Relaxed structures: KMg4Sb3

In KMg4Sb3, one Mg atom in 16 was replaced by Ca, Cu or Ag. All runs used one cell of 32 atoms, in which the atoms and the lattice relaxed.

KMg4Sb3 (P4/mmm), relaxed in HSE06:
{"group": "P4/mmm", "cell": {"a": 4.693, "c": 11.152}, "sites": [["K", "1a", 0, 0, 0], ["Mg", "4i", 0, 0.5, 0.3358], ["Sb", "1b", 0, 0, 0.5], ["Sb", "2h", 0.5, 0.5, 0.196]]}

Ca substituting for Mg in KMg4Sb3 (P4/mmm), 1 in 16, relaxed in r2SCAN:
32
Lattice="0 9.4504 0 -9.5318 0 0 4.7659 4.7252 11.1209" pbc="T T T"
K -4.766 0.064 0.023
K -4.766 4.662 0.023
Sb -7.031 2.363 2.147
Sb -2.5 2.363 2.147
Sb -7.147 7.088 2.191
Sb -2.385 7.088 2.191
Mg -4.766 2.363 3.75
Mg -7.098 4.737 3.724
Mg -2.434 4.737 3.724
Mg -4.766 7.088 3.723
Mg 0 7.088 3.721
Mg -7.098 9.438 3.724
Mg -2.434 9.438 3.724
Ca 0 2.363 3.764
Sb -4.766 4.737 5.569
Sb 0 4.795 5.603
Sb -4.766 9.439 5.569
Sb 0 9.381 5.603
Mg -2.39 4.736 7.388
Mg 2.39 4.736 7.388
Mg -4.766 7.088 7.403
Mg 0 7.088 7.425
Mg -2.39 9.439 7.388
Mg 2.39 9.439 7.388
Mg -4.766 11.813 7.372
Mg 0 11.813 7.421
Sb -2.399 7.088 8.941
Sb 2.399 7.088 8.941
Sb -2.394 11.813 8.91
Sb 2.394 11.813 8.91
K -4.766 4.711 11.07
K -4.766 9.465 11.07

Ca substituting for Mg in KMg4Sb3 (P4/mmm), 1 in 16, relaxed in PBEsol:
32
Lattice="0 9.392 0 -9.4727 0 0 4.7364 4.696 10.922" pbc="T T T"
K -4.736 0.057 0.018
K -4.736 4.639 0.018
Sb -6.996 2.348 2.035
Sb -2.476 2.348 2.035
Sb -7.102 7.044 2.067
Sb -2.371 7.044 2.067
Mg -7.061 4.709 3.635
Mg -2.412 4.709 3.635
Mg -4.736 7.044 3.629
Mg 0 7.044 3.617
Mg -7.061 9.379 3.635
Mg -2.412 9.379 3.635
Mg -4.736 2.348 3.658
Ca 0 2.348 3.674
Sb -4.736 4.709 5.469
Sb 0 4.764 5.498
Sb 0 9.324 5.498
Sb -4.736 9.379 5.469
Mg -2.377 4.708 7.281
Mg 2.377 4.708 7.281
Mg -4.736 7.044 7.297
Mg 0 7.044 7.321
Mg -2.377 9.38 7.281
Mg 2.377 9.38 7.281
Mg -4.736 11.74 7.265
Mg 0 11.74 7.307
Sb -2.377 11.74 8.829
Sb 2.377 11.74 8.829
Sb -2.384 7.044 8.865
Sb 2.384 7.044 8.865
K -4.736 4.686 10.88
K -4.736 9.402 10.88

Ca substituting for Mg in KMg4Sb3 (P4/mmm), 1 in 16, relaxed in HSE06:
32
Lattice="0 9.4253 0 -9.5104 0 0 4.7552 4.7126 11.1762" pbc="T T T"
K -4.755 0.065 0.029
K -4.755 4.648 0.029
Sb -7.01 2.356 2.154
Sb -2.5 2.356 2.154
Sb -7.129 7.069 2.193
Sb -2.381 7.069 2.193
Mg -7.081 4.726 3.744
Mg -2.429 4.726 3.744
Mg -4.755 7.069 3.742
Mg 0 7.069 3.733
Mg -7.081 9.412 3.744
Mg -2.429 9.412 3.744
Mg -4.755 2.356 3.777
Ca 0 2.356 3.78
Sb -4.755 4.726 5.598
Sb 0 4.785 5.631
Sb -4.755 9.412 5.598
Sb 0 9.353 5.631
Mg -2.385 4.724 7.424
Mg 2.385 4.724 7.424
Mg -4.755 7.069 7.44
Mg -2.385 9.414 7.424
Mg 2.385 9.414 7.424
Mg -4.755 11.782 7.409
Mg 0 7.069 7.466
Mg 0 11.782 7.452
Sb -2.394 7.069 8.993
Sb 2.394 7.069 8.993
Sb -2.388 11.782 8.959
Sb 2.388 11.782 8.959
K -4.755 4.701 11.119
K -4.755 9.437 11.119

Cu substituting for Mg in KMg4Sb3 (P4/mmm), 1 in 16, spin-polarized, relaxed in r2SCAN:
32
Lattice="0 9.419 0 -9.242 0 0 4.621 4.7095 11.0539" pbc="T T T"
K 0 4.751 0.017
K 0 9.378 0.017
Sb -7.081 2.355 2.161
Sb -2.161 2.355 2.161
Sb -6.949 7.064 2.165
Sb -2.293 7.064 2.165
Mg -4.621 2.355 3.685
Mg -7.004 4.687 3.691
Mg -2.238 4.687 3.691
Mg -4.621 7.064 3.706
Mg -7.004 9.441 3.691
Mg -2.238 9.441 3.691
Cu 0 2.355 3.768
Mg 0 7.064 3.771
Sb -4.621 4.696 5.503
Sb 0 4.673 5.527
Sb -4.621 9.432 5.503
Sb 0 9.455 5.527
Mg -4.621 7.064 7.323
Mg 0 7.064 7.308
Mg -4.621 11.774 7.325
Mg 0 11.774 7.269
Mg -2.303 4.708 7.367
Mg 2.303 4.708 7.367
Mg -2.303 9.421 7.367
Mg 2.303 9.421 7.367
Sb -2.313 7.064 8.917
Sb 2.313 7.064 8.917
Sb -2.301 11.774 8.904
Sb 2.301 11.774 8.904
K 0 9.479 11.043
K 0 14.069 11.043

Cu substituting for Mg in KMg4Sb3 (P4/mmm), 1 in 16, spin-polarized, relaxed in PBEsol:
32
Lattice="0 9.3658 0 -9.1797 0 0 4.5899 4.6829 10.8517" pbc="T T T"
K 0 4.732 0.011
K 0 9.317 0.011
Sb -7.069 2.341 2.043
Sb -2.111 2.341 2.043
Sb -6.905 7.024 2.05
Sb -2.274 7.024 2.05
Mg -4.59 2.341 3.552
Mg -6.956 4.656 3.593
Mg -2.223 4.656 3.593
Mg -4.59 7.024 3.615
Mg -6.956 9.393 3.593
Mg -2.223 9.393 3.593
Cu 0 2.341 3.719
Mg 0 7.024 3.691
Sb 0 4.624 5.421
Sb -4.59 4.664 5.395
Sb -4.59 9.385 5.395
Sb 0 9.424 5.421
Mg -4.59 7.024 7.205
Mg 0 7.024 7.189
Mg -4.59 11.707 7.209
Mg 0 11.707 7.18
Mg -2.288 4.68 7.259
Mg 2.288 4.68 7.259
Mg -2.288 9.369 7.259
Mg 2.288 9.369 7.259
Sb -2.297 7.024 8.835
Sb 2.297 7.024 8.835
Sb -2.291 11.707 8.828
Sb 2.291 11.707 8.828
K 0 9.421 10.848
K 0 13.994 10.848

Cu substituting for Mg in KMg4Sb3 (P4/mmm), 1 in 16, spin-polarized, relaxed in r2SCAN+D4:
32
Lattice="0 9.3776 0 -9.2022 0 0 4.6011 4.6888 10.9706" pbc="T T T"
K 0 4.732 0.014
K 0 9.335 0.014
Sb -7.051 2.344 2.118
Sb -2.151 2.344 2.118
Sb -6.92 7.033 2.128
Sb -2.282 7.033 2.128
Mg -4.601 2.344 3.643
Cu 0 2.344 3.736
Mg -6.972 4.665 3.654
Mg -2.23 4.665 3.654
Mg -4.601 7.033 3.671
Mg 0 7.033 3.739
Mg -6.972 9.401 3.654
Mg -2.23 9.401 3.654
Sb 0 4.65 5.485
Sb -4.601 4.674 5.46
Sb -4.601 9.392 5.46
Sb 0 9.417 5.485
Mg 0 11.722 7.228
Mg -2.293 4.686 7.319
Mg 2.293 4.686 7.319
Mg -4.601 7.033 7.274
Mg 0 7.033 7.259
Mg -2.293 9.38 7.319
Mg 2.293 9.38 7.319
Mg -4.601 11.722 7.277
Sb -2.303 7.033 8.873
Sb 2.303 7.033 8.873
Sb -2.293 11.722 8.861
Sb 2.293 11.722 8.861
K 0 9.434 10.966
K 0 14.01 10.966

Ag substituting for Mg in KMg4Sb3 (P4/mmm), 1 in 16, spin-polarized, relaxed in r2SCAN:
32
Lattice="0 9.4342 0 -9.2826 0 0 4.6413 4.7171 11.0754" pbc="T T T"
K 0 4.759 0.022
K 0 9.393 0.022
Sb -6.954 2.359 2.087
Sb -2.329 2.359 2.087
Sb -6.983 7.076 2.179
Sb -2.299 7.076 2.179
Ag 0 2.359 3.745
Mg -7.026 4.683 3.687
Mg -2.256 4.683 3.687
Mg -4.641 7.076 3.711
Mg -7.026 9.469 3.687
Mg -2.256 9.469 3.687
Mg -4.641 2.359 3.756
Mg 0 7.076 3.783
Sb -4.641 4.711 5.524
Sb -4.641 9.44 5.524
Sb 0 4.735 5.569
Sb 0 9.416 5.569
Mg -4.641 7.076 7.343
Mg -4.641 11.793 7.35
Mg 0 11.793 7.269
Mg -2.318 4.719 7.384
Mg 2.318 4.719 7.384
Mg 0 7.076 7.364
Mg -2.318 9.432 7.384
Mg 2.318 9.432 7.384
Sb -2.334 7.076 8.943
Sb 2.334 7.076 8.943
Sb -2.307 11.793 8.911
Sb 2.307 11.793 8.911
K 0 9.504 11.066
K 0 14.082 11.066

Ag substituting for Mg in KMg4Sb3 (P4/mmm), 1 in 16, spin-polarized, relaxed in PBEsol:
32
Lattice="0 9.3819 0 -9.2161 0 0 4.608 4.691 10.868" pbc="T T T"
K 0 4.743 0.023
K 0 9.33 0.023
Sb -6.938 2.345 1.961
Sb -2.278 2.345 1.961
Sb -6.938 7.036 2.065
Sb -2.278 7.036 2.065
Mg -4.608 2.345 3.616
Mg -6.983 4.647 3.587
Mg -2.234 4.647 3.587
Mg -4.608 7.036 3.618
Mg -6.983 9.426 3.587
Mg -2.234 9.426 3.587
Ag 0 2.345 3.678
Mg 0 7.036 3.7
Sb -4.608 4.679 5.41
Sb -4.608 9.393 5.41
Sb 0 4.695 5.465
Sb 0 9.378 5.465
Mg -4.608 7.036 7.219
Mg -4.608 11.727 7.227
Mg 0 11.727 7.168
Mg -2.306 4.692 7.275
Mg 2.306 4.692 7.275
Mg 0 7.036 7.252
Mg -2.306 9.381 7.275
Mg 2.306 9.381 7.275
Sb -2.295 11.727 8.829
Sb 2.295 11.727 8.829
Sb -2.319 7.036 8.862
Sb 2.319 7.036 8.862
K 0 9.457 10.867
K 0 13.997 10.867

Ag substituting for Mg in KMg4Sb3 (P4/mmm), 1 in 16, spin-polarized, relaxed in r2SCAN+D4:
32
Lattice="0 9.3948 0 -9.2412 0 0 4.6206 4.6974 10.993" pbc="T T T"
K 0 4.743 0.019
K 0 9.349 0.019
Sb -6.923 2.349 2.046
Sb -2.318 2.349 2.046
Sb -6.953 7.046 2.143
Sb -2.288 7.046 2.143
Mg -4.621 2.349 3.716
Ag 0 2.349 3.714
Mg -6.995 4.662 3.651
Mg -2.246 4.662 3.651
Mg -4.621 7.046 3.676
Mg 0 7.046 3.749
Mg -6.995 9.431 3.651
Mg -2.246 9.431 3.651
Sb -4.621 4.691 5.482
Sb 0 4.714 5.528
Sb -4.621 9.401 5.482
Sb 0 9.378 5.528
Mg 0 11.743 7.226
Mg -2.308 4.699 7.337
Mg 2.308 4.699 7.337
Mg -4.621 7.046 7.295
Mg 0 7.046 7.318
Mg -2.308 9.393 7.337
Mg 2.308 9.393 7.337
Mg -4.621 11.743 7.301
Sb -2.324 7.046 8.899
Sb 2.324 7.046 8.899
Sb -2.297 11.743 8.867
Sb 2.297 11.743 8.867
K 0 9.466 10.986
K 0 14.021 10.986
